Relaxed structures: Ga5As3Sb2

In Ga5As3Sb2, one As atom in 9 (site 1 of 3) was replaced by Sn or Te. All runs used one cell of 30 atoms, in which the atoms and the lattice relaxed.

Ga5As3Sb2 (Cm), relaxed in PBEsol (GPAW):
{"group": "Cm", "cell": {"a": 7.184, "b": 4.153, "c": 17.106, "beta": 98.03}, "sites": [["As", "2a", 0.0531, 0.5, 0.6592], ["As", "2a", 0.3469, 0, 0.0402], ["As", "2a", 0.4497, 0.5, 0.8495], ["Ga", "2a", 0.1016, 0.5, 0.8052], ["Ga", "2a", 0.2049, 0, 0.6147], ["Ga", "2a", 0.2996, 0.5, 0.3992], ["Ga", "2a", 0.3948, 0, 0.185], ["Ga", "2a", 0.4985, 0.5, 0.995], ["Sb", "2a", 0.1527, 0, 0.4578], ["Sb", "2a", 0.2482, 0.5, 0.2441]]}

Ga5As3Sb2 (Cm), relaxed in SCAN (GPAW):
{"group": "Cm", "cell": {"a": 7.155, "b": 4.144, "c": 17.076, "beta": 97.99}, "sites": [["As", "2a", 0.053, 0.5, 0.6588], ["As", "2a", 0.3474, 0, 0.041], ["As", "2a", 0.4501, 0.5, 0.8501], ["Ga", "2a", 0.1014, 0.5, 0.8044], ["Ga", "2a", 0.2044, 0, 0.6138], ["Ga", "2a", 0.299, 0.5, 0.3992], ["Ga", "2a", 0.3948, 0, 0.1857], ["Ga", "2a", 0.4987, 0.5, 0.9956], ["Sb", "2a", 0.1525, 0, 0.4572], ["Sb", "2a", 0.2487, 0.5, 0.2441]]}

Sn substituting for As (site 1 of 3) in Ga5As3Sb2 (Cm), 1 in 9, relaxed in PBEsol (GPAW):
30
Lattice="-1.0508 7.1565 0 -0.5254 3.5783 6.2691 17.1198 -0.0891 0" pbc="T T T"
Ga 17.106 -0.064 0
Sn 2.564 0.337 0
Ga 10.087 1.383 0
Sb 12.69 1.727 0
Ga 2.901 2.924 0
As 5.391 3.171 0
Ga 13.302 4.261 0
As 15.735 4.58 0
Ga 5.754 5.66 0
Sb 8.394 6.018 0
Ga 6.302 2.063 2.078
Sb 8.94 2.427 2.08
Ga -0.44 3.596 2.092
As 2.021 3.921 2.092
Ga 9.528 4.96 2.084
Sb 12.135 5.321 2.074
As 4.881 6.724 2.114
Ga 12.758 7.852 2.113
As 15.186 8.172 2.105
Ga 2.413 6.376 2.16
Ga 2.938 2.798 4.109
As 5.407 3.146 4.155
Ga 13.284 4.274 4.156
As 15.712 4.594 4.164
Ga 5.777 5.641 4.191
Sb 8.415 6.005 4.189
Ga -0.965 7.174 4.177
As 1.495 7.5 4.178
Ga 9.003 8.539 4.185
Sb 11.609 8.9 4.195

Te substituting for As (site 1 of 3) in Ga5As3Sb2 (Cm), 1 in 9, relaxed in PBEsol (GPAW):
30
Lattice="-1.0319 7.2111 0 -0.5159 3.6056 6.2926 17.0523 -0.0529 0" pbc="T T T"
Te 2.54 0.364 0
Ga 10.031 1.409 0
Sb 12.64 1.772 0
Ga 2.972 3.079 0
As 5.424 3.219 0
Ga 13.227 4.303 0
As 15.677 4.623 0
Ga 5.774 5.719 0
Sb 8.397 6.09 0
Ga 15.873 7.134 0
Ga 6.298 2.108 2.098
Sb 8.92 2.478 2.093
Ga -0.499 3.605 2.101
As 1.966 3.955 2.1
Ga 9.504 5.016 2.096
Sb 12.117 5.388 2.089
As 4.905 6.82 2.101
Ga 12.703 7.924 2.107
As 15.147 8.279 2.119
Ga 2.496 6.379 2.266
Ga 3.012 2.773 4.027
As 5.42 3.214 4.191
Ga 13.219 4.318 4.185
As 15.663 4.673 4.174
Ga 5.782 5.714 4.195
Sb 8.404 6.083 4.199
Ga -1.015 7.21 4.192
As 1.45 7.56 4.193
Ga 8.988 8.622 4.197
Sb 11.601 8.993 4.203
